Computed properties of CaYZn2Ga2 (P-3m1)

This crystal was derived from SrYZn2Ga2 (P-3m1) by replacing Sr by Ca.

How was it computed?
We optimised the atoms and lattice with plane-wave r2SCAN in VASP, keeping the symmetry. For comparison we relaxed it with PBEsol (VASP) and the machine-learned potential SevenNet-l3i5.

Computing times, on virtual CPUs of a shared AMD EPYC server
Method | k-points | One run
r2SCAN (VASP) | 10×10×5 | not given
r2SCAN (GPAW) | 10×10×5 | 6.1 min on 8 CPUs
PBEsol (VASP) | 10×10×5 | not given
MS1 (VASP) | 10×10×5 | not given
SevenNet-l3i5 | n/a | under 1 s on 1 CPU
One run is the wall time to compute the 6-atom cell from scratch, at fixed geometry with those k-points, plus any analysis of its bands, orbitals and charges, which differs between methods.

The density of states is a broadened average over interpolated bands, and can be 20% or more from the value at the Fermi level itself.

Where are the atoms?
The crystal is trigonal (P-3m1). Its primitive cell in fractional coordinates:
a, b, c = 4.4, 4.4, 7.467 Å; α, β, γ = 90°, 90°, 120°
Zn 0.3333 0.6667 0.2726
Zn 0.6667 0.3333 0.7274
Ga 0.3333 0.6667 0.7255
Ga 0.6667 0.3333 0.2745
Ca 0 0 0
Y 0 0 0.5

What is known of its stability?
At 0 K, SevenNet-l3i5 finds no imaginary vibration in a supercell of 24 atoms.

What does the calculation predict?
Property | r2SCAN | PBEsol | SevenNet-l3i5
Formation energy (eV/atom) | −0.578 | −0.530 | −0.517
Volume per atom (Å³) | 20.87 | 20.23 | 21.26
Bulk modulus (GPa) | n/a | n/a | 54
Density of states at E_F (states/eV per atom) | 0.38 | 0.40 | n/a

It has no band gap in r2SCAN.